Relaxed structures: MgCd2Zn2S5

Hydrostatic pressure was applied to MgCd2Zn2S5. The atoms and the lattice relaxed at each pressure.

MgCd2Zn2S5 (R3m), relaxed in PBE (our DFT code):
{"group": "R3m", "cell": {"a": 4.012, "c": 49.563}, "sites": [["Cd", "3a", 0, 0, 0.5322], ["Cd", "3a", 0, 0, 0.9988], ["Mg", "3a", 0, 0, 0.7354], ["S", "3a", 0, 0, 0.0852], ["S", "3a", 0, 0, 0.2189], ["S", "3a", 0, 0, 0.4806], ["S", "3a", 0, 0, 0.6858], ["S", "3a", 0, 0, 0.9473], ["Zn", "3a", 0, 0, 0.1327], ["Zn", "3a", 0, 0, 0.2663]]}

MgCd2Zn2S5 (R3m), relaxed in WC (SIESTA):
{"group": "R3m", "cell": {"a": 3.973, "c": 49.108}, "sites": [["Cd", "3a", 0, 0, 0.0017], ["Cd", "3a", 0, 0, 0.4677], ["Mg", "3a", 0, 0, 0.2647], ["S", "3a", 0, 0, 0.053], ["S", "3a", 0, 0, 0.3148], ["S", "3a", 0, 0, 0.519], ["S", "3a", 0, 0, 0.7812], ["S", "3a", 0, 0, 0.9143], ["Zn", "3a", 0, 0, 0.7337], ["Zn", "3a", 0, 0, 0.8666]]}

MgCd2Zn2S5 (R3m), at 2 GPa, relaxed in PBE (our DFT code):
{"group": "R3m", "cell": {"a": 3.966, "c": 49.12}, "sites": [["Cd", "3a", 0, 0, 0.0013], ["Cd", "3a", 0, 0, 0.468], ["Mg", "3a", 0, 0, 0.2646], ["S", "3a", 0, 0, 0.0527], ["S", "3a", 0, 0, 0.3141], ["S", "3a", 0, 0, 0.5195], ["S", "3a", 0, 0, 0.781], ["S", "3a", 0, 0, 0.9147], ["Zn", "3a", 0, 0, 0.7336], ["Zn", "3a", 0, 0, 0.8672]]}

MgCd2Zn2S5 (R3m), at 2 GPa, relaxed in WC (SIESTA):
{"group": "R3m", "cell": {"a": 3.932, "c": 48.731}, "sites": [["Cd", "3a", 0, 0, 0.5321], ["Cd", "3a", 0, 0, 0.9982], ["Mg", "3a", 0, 0, 0.7353], ["S", "3a", 0, 0, 0.0857], ["S", "3a", 0, 0, 0.2189], ["S", "3a", 0, 0, 0.4809], ["S", "3a", 0, 0, 0.6854], ["S", "3a", 0, 0, 0.947], ["Zn", "3a", 0, 0, 0.1334], ["Zn", "3a", 0, 0, 0.2664]]}

MgCd2Zn2S5 (R3m), at 4 GPa, relaxed in PBE (our DFT code):
{"group": "R3m", "cell": {"a": 3.926, "c": 48.744}, "sites": [["Cd", "3a", 0, 0, 0.5318], ["Cd", "3a", 0, 0, 0.9986], ["Mg", "3a", 0, 0, 0.7354], ["S", "3a", 0, 0, 0.0853], ["S", "3a", 0, 0, 0.2191], ["S", "3a", 0, 0, 0.4805], ["S", "3a", 0, 0, 0.6861], ["S", "3a", 0, 0, 0.9472], ["Zn", "3a", 0, 0, 0.1328], ["Zn", "3a", 0, 0, 0.2665]]}

MgCd2Zn2S5 (R3m), at 4 GPa, relaxed in WC (SIESTA):
{"group": "R3m", "cell": {"a": 3.896, "c": 48.376}, "sites": [["Cd", "3a", 0, 0, 0.532], ["Cd", "3a", 0, 0, 0.9981], ["Mg", "3a", 0, 0, 0.7353], ["S", "3a", 0, 0, 0.0857], ["S", "3a", 0, 0, 0.219], ["S", "3a", 0, 0, 0.4808], ["S", "3a", 0, 0, 0.6855], ["S", "3a", 0, 0, 0.947], ["Zn", "3a", 0, 0, 0.1334], ["Zn", "3a", 0, 0, 0.2665]]}

MgCd2Zn2S5 (R3m), at 6 GPa, relaxed in PBE (our DFT code):
{"group": "R3m", "cell": {"a": 3.889, "c": 48.422}, "sites": [["Cd", "3a", 0, 0, 0.0016], ["Cd", "3a", 0, 0, 0.4683], ["Mg", "3a", 0, 0, 0.2646], ["S", "3a", 0, 0, 0.0528], ["S", "3a", 0, 0, 0.3138], ["S", "3a", 0, 0, 0.5196], ["S", "3a", 0, 0, 0.7808], ["S", "3a", 0, 0, 0.9146], ["Zn", "3a", 0, 0, 0.7335], ["Zn", "3a", 0, 0, 0.8672]]}

MgCd2Zn2S5 (R3m), at 6 GPa, relaxed in WC (SIESTA):
{"group": "R3m", "cell": {"a": 3.858, "c": 48.155}, "sites": [["Cd", "3a", 0, 0, 0.002], ["Cd", "3a", 0, 0, 0.4683], ["Mg", "3a", 0, 0, 0.2648], ["S", "3a", 0, 0, 0.0529], ["S", "3a", 0, 0, 0.3143], ["S", "3a", 0, 0, 0.5192], ["S", "3a", 0, 0, 0.7809], ["S", "3a", 0, 0, 0.9142], ["Zn", "3a", 0, 0, 0.7335], ["Zn", "3a", 0, 0, 0.8667]]}
